Relaxed structures: Al2B2P3As

In Al2B2P3As, every Al atom was replaced by In or Sb. Each began in the structure of Al2B2P3As, and the atoms and the lattice relaxed within its symmetry.

Al2B2P3As (P3m1), relaxed in PBEsol (our DFT code):
{"group": "P3m1", "cell": {"a": 3.516, "c": 12.11}, "sites": [["Al", "1b", "1/3", "2/3", 0.9822], ["Al", "1c", "2/3", "1/3", 0.2748], ["As", "1b", "1/3", "2/3", 0.181], ["B", "1b", "1/3", "2/3", 0.5208], ["B", "1c", "2/3", "1/3", 0.7361], ["P", "1b", "1/3", "2/3", 0.6852], ["P", "1c", "2/3", "1/3", 0.4705], ["P", "1c", "2/3", "1/3", 0.8994]]}

Al2B2P3As (P3m1), relaxed in BLYP (Quantum ESPRESSO):
{"group": "P3m1", "cell": {"a": 3.625, "c": 12.246}, "sites": [["Al", "1b", "1/3", "2/3", 0.9815], ["Al", "1c", "2/3", "1/3", 0.2705], ["As", "1b", "1/3", "2/3", 0.1825], ["B", "1b", "1/3", "2/3", 0.5206], ["B", "1c", "2/3", "1/3", 0.739], ["P", "1b", "1/3", "2/3", 0.6853], ["P", "1c", "2/3", "1/3", 0.4674], ["P", "1c", "2/3", "1/3", 0.9032]]}

Al2B2P3As (P3m1), relaxed in LDA (GPAW):
{"group": "P3m1", "cell": {"a": 3.494, "c": 12.039}, "sites": [["Al", "1b", "1/3", "2/3", 0.9822], ["Al", "1c", "2/3", "1/3", 0.2751], ["As", "1b", "1/3", "2/3", 0.1809], ["B", "1b", "1/3", "2/3", 0.5207], ["B", "1c", "2/3", "1/3", 0.7359], ["P", "1b", "1/3", "2/3", 0.6852], ["P", "1c", "2/3", "1/3", 0.4707], ["P", "1c", "2/3", "1/3", 0.8993]]}

Al2B2P3As (P3m1), relaxed in rSCAN (GPAW):
{"group": "P3m1", "cell": {"a": 3.544, "c": 12.092}, "sites": [["Al", "1b", "1/3", "2/3", 0.9827], ["Al", "1c", "2/3", "1/3", 0.2719], ["As", "1b", "1/3", "2/3", 0.1818], ["B", "1b", "1/3", "2/3", 0.5203], ["B", "1c", "2/3", "1/3", 0.7379], ["P", "1b", "1/3", "2/3", 0.6853], ["P", "1c", "2/3", "1/3", 0.4681], ["P", "1c", "2/3", "1/3", 0.9019]]}

Al2B2P3As (P3m1), relaxed in OFR2 (VASP):
{"group": "P3m1", "cell": {"a": 3.541, "c": 12.093}, "sites": [["Al", "1b", "1/3", "2/3", 0.9829], ["Al", "1c", "2/3", "1/3", 0.2723], ["As", "1b", "1/3", "2/3", 0.1816], ["B", "1b", "1/3", "2/3", 0.5201], ["B", "1c", "2/3", "1/3", 0.7376], ["P", "1b", "1/3", "2/3", 0.6853], ["P", "1c", "2/3", "1/3", 0.4681], ["P", "1c", "2/3", "1/3", 0.902]]}

In2B2P3As (P3m1), unstable to distortion according to a learned potential, relaxed in r2SCAN (our DFT code):
{"group": "P3m1", "cell": {"a": 3.105, "c": 17.289}, "sites": [["As", "1b", "1/3", "2/3", 0.1652], ["B", "1b", "1/3", "2/3", 0.5463], ["B", "1c", "2/3", "1/3", 0.7017], ["In", "1b", "1/3", "2/3", 0.0049], ["In", "1c", "2/3", "1/3", 0.3516], ["P", "1b", "1/3", "2/3", 0.6608], ["P", "1c", "2/3", "1/3", 0.5067], ["P", "1c", "2/3", "1/3", 0.8129]]}

In2B2P3As (P3m1), unstable to distortion according to a learned potential, relaxed in PBEsol (our DFT code) (doubtful: it relaxed to a cell whose proportions differ from the given one's by over 8%):
{"group": "P3m1", "cell": {"a": 3.125, "c": 15.982}, "sites": [["As", "1b", "1/3", "2/3", 0.1762], ["B", "1b", "1/3", "2/3", 0.5408], ["B", "1c", "2/3", "1/3", 0.7082], ["In", "1b", "1/3", "2/3", 0.9972], ["In", "1c", "2/3", "1/3", 0.3317], ["P", "1b", "1/3", "2/3", 0.6659], ["P", "1c", "2/3", "1/3", 0.5009], ["P", "1c", "2/3", "1/3", 0.829]]}

In2B2P3As (P3m1), unstable to distortion according to a learned potential, relaxed in LDA (GPAW):
{"group": "P3m1", "cell": {"a": 3.089, "c": 16.032}, "sites": [["As", "1b", "1/3", "2/3", 0.1726], ["B", "1b", "1/3", "2/3", 0.5421], ["B", "1c", "2/3", "1/3", 0.708], ["In", "1b", "1/3", "2/3", 0.997], ["In", "1c", "2/3", "1/3", 0.335], ["P", "1b", "1/3", "2/3", 0.6657], ["P", "1c", "2/3", "1/3", 0.5018], ["P", "1c", "2/3", "1/3", 0.8277]]}

In2B2P3As (P3m1), unstable to distortion according to a learned potential, relaxed in OFR2 (VASP):
{"group": "P3m1", "cell": {"a": 3.096, "c": 16.931}, "sites": [["As", "1b", "1/3", "2/3", 0.1684], ["B", "1b", "1/3", "2/3", 0.5451], ["B", "1c", "2/3", "1/3", 0.7042], ["In", "1b", "1/3", "2/3", 0.0046], ["In", "1c", "2/3", "1/3", 0.3444], ["P", "1b", "1/3", "2/3", 0.6619], ["P", "1c", "2/3", "1/3", 0.5035], ["P", "1c", "2/3", "1/3", 0.818]]}

In2B2P3As (P3m1), unstable to distortion according to a learned potential, relaxed in HSE06 (our DFT code):
{"group": "P3m1", "cell": {"a": 3.102, "c": 16.833}, "sites": [["As", "1b", "1/3", "2/3", 0.1696], ["B", "1b", "1/3", "2/3", 0.5438], ["B", "1c", "2/3", "1/3", 0.7027], ["In", "1b", "1/3", "2/3", 0.0056], ["In", "1c", "2/3", "1/3", 0.346], ["P", "1b", "1/3", "2/3", 0.6615], ["P", "1c", "2/3", "1/3", 0.5042], ["P", "1c", "2/3", "1/3", 0.8165]]}

Sb2B2P3As (P3m1), unstable to distortion according to a learned potential, relaxed in PBEsol (our DFT code):
{"group": "P3m1", "cell": {"a": 3.146, "c": 16.441}, "sites": [["As", "1b", "1/3", "2/3", 0.1646], ["B", "1b", "1/3", "2/3", 0.5425], ["B", "1c", "2/3", "1/3", 0.7046], ["P", "1b", "1/3", "2/3", 0.6635], ["P", "1c", "2/3", "1/3", 0.5032], ["P", "1c", "2/3", "1/3", 0.8223], ["Sb", "1b", "1/3", "2/3", 0.0038], ["Sb", "1c", "2/3", "1/3", 0.3456]]}

Sb2B2P3As (P3m1), unstable to distortion according to a learned potential, relaxed in LDA (GPAW):
{"group": "P3m1", "cell": {"a": 3.125, "c": 16.314}, "sites": [["As", "1b", "1/3", "2/3", 0.1645], ["B", "1b", "1/3", "2/3", 0.5424], ["B", "1c", "2/3", "1/3", 0.7048], ["P", "1b", "1/3", "2/3", 0.6637], ["P", "1c", "2/3", "1/3", 0.5031], ["P", "1c", "2/3", "1/3", 0.8229], ["Sb", "1b", "1/3", "2/3", 0.0034], ["Sb", "1c", "2/3", "1/3", 0.3452]]}

Sb2B2P3As (P3m1), unstable to distortion according to a learned potential, relaxed in rSCAN (GPAW):
{"group": "P3m1", "cell": {"a": 3.172, "c": 17.012}, "sites": [["As", "1b", "1/3", "2/3", 0.1623], ["B", "1b", "1/3", "2/3", 0.5435], ["B", "1c", "2/3", "1/3", 0.7005], ["P", "1b", "1/3", "2/3", 0.6609], ["P", "1c", "2/3", "1/3", 0.5056], ["P", "1c", "2/3", "1/3", 0.8144], ["Sb", "1b", "1/3", "2/3", 0.0086], ["Sb", "1c", "2/3", "1/3", 0.3543]]}

Sb2B2P3As (P3m1), unstable to distortion according to a learned potential, relaxed in OFR2 (VASP):
{"group": "P3m1", "cell": {"a": 3.162, "c": 16.703}, "sites": [["As", "1b", "1/3", "2/3", 0.1642], ["B", "1b", "1/3", "2/3", 0.5425], ["B", "1c", "2/3", "1/3", 0.7029], ["P", "1b", "1/3", "2/3", 0.6621], ["P", "1c", "2/3", "1/3", 0.5035], ["P", "1c", "2/3", "1/3", 0.8191], ["Sb", "1b", "1/3", "2/3", 0.0069], ["Sb", "1c", "2/3", "1/3", 0.3488]]}

Sb2B2P3As (P3m1), unstable to distortion according to a learned potential, relaxed in HSE06 (our DFT code):
{"group": "P3m1", "cell": {"a": 3.156, "c": 16.753}, "sites": [["As", "1b", "1/3", "2/3", 0.1582], ["B", "1b", "1/3", "2/3", 0.5447], ["B", "1c", "2/3", "1/3", 0.7036], ["P", "1b", "1/3", "2/3", 0.6637], ["P", "1c", "2/3", "1/3", 0.5063], ["P", "1c", "2/3", "1/3", 0.8194], ["Sb", "1b", "1/3", "2/3", 0.0006], ["Sb", "1c", "2/3", "1/3", 0.3534]]}

Sb2B2P3As (P3m1), held on the lattice of Al2B2P3As, relaxed in r2SCAN (our DFT code):
{"group": "P3m1", "cell": {"a": 3.546, "c": 12.099}, "sites": [["As", "1b", "1/3", "2/3", 0.1898], ["B", "1b", "1/3", "2/3", 0.5218], ["B", "1c", "2/3", "1/3", 0.7], ["P", "1b", "1/3", "2/3", 0.6786], ["P", "1c", "2/3", "1/3", 0.5178], ["P", "1c", "2/3", "1/3", 0.8567], ["Sb", "1b", "1/3", "2/3", 0.9718], ["Sb", "1c", "2/3", "1/3", 0.3134]]}

Sb2B2P3As (P3m1), held on the lattice of Al2B2P3As, relaxed in PBEsol (our DFT code):
{"group": "P3m1", "cell": {"a": 3.516, "c": 12.11}, "sites": [["As", "1b", "1/3", "2/3", 0.1888], ["B", "1b", "1/3", "2/3", 0.5204], ["B", "1c", "2/3", "1/3", 0.6989], ["P", "1b", "1/3", "2/3", 0.6785], ["P", "1c", "2/3", "1/3", 0.5198], ["P", "1c", "2/3", "1/3", 0.8557], ["Sb", "1b", "1/3", "2/3", 0.9732], ["Sb", "1c", "2/3", "1/3", 0.3147]]}

Sb2B2P3As (P3m1), held on the lattice of Al2B2P3As, relaxed in LDA (GPAW):
{"group": "P3m1", "cell": {"a": 3.494, "c": 12.039}, "sites": [["As", "1b", "1/3", "2/3", 0.1883], ["B", "1b", "1/3", "2/3", 0.5206], ["B", "1c", "2/3", "1/3", 0.6999], ["P", "1b", "1/3", "2/3", 0.6785], ["P", "1c", "2/3", "1/3", 0.5185], ["P", "1c", "2/3", "1/3", 0.8564], ["Sb", "1b", "1/3", "2/3", 0.9735], ["Sb", "1c", "2/3", "1/3", 0.3143]]}

Sb2B2P3As (P3m1), held on the lattice of Al2B2P3As, relaxed in OFR2 (VASP):
{"group": "P3m1", "cell": {"a": 3.541, "c": 12.092}, "sites": [["As", "1b", "1/3", "2/3", 0.189], ["B", "1b", "1/3", "2/3", 0.5214], ["B", "1c", "2/3", "1/3", 0.6995], ["P", "1b", "1/3", "2/3", 0.6791], ["P", "1c", "2/3", "1/3", 0.5178], ["P", "1c", "2/3", "1/3", 0.8568], ["Sb", "1b", "1/3", "2/3", 0.9729], ["Sb", "1c", "2/3", "1/3", 0.3135]]}

Sb2B2P3As (P3m1), held on the lattice of Al2B2P3As, relaxed in HSE06 (our DFT code):
{"group": "P3m1", "cell": {"a": 3.533, "c": 12.094}, "sites": [["As", "1b", "1/3", "2/3", 0.1912], ["B", "1b", "1/3", "2/3", 0.521], ["B", "1c", "2/3", "1/3", 0.6978], ["P", "1b", "1/3", "2/3", 0.6781], ["P", "1c", "2/3", "1/3", 0.5222], ["P", "1c", "2/3", "1/3", 0.8547], ["Sb", "1b", "1/3", "2/3", 0.9702], ["Sb", "1c", "2/3", "1/3", 0.3149]]}
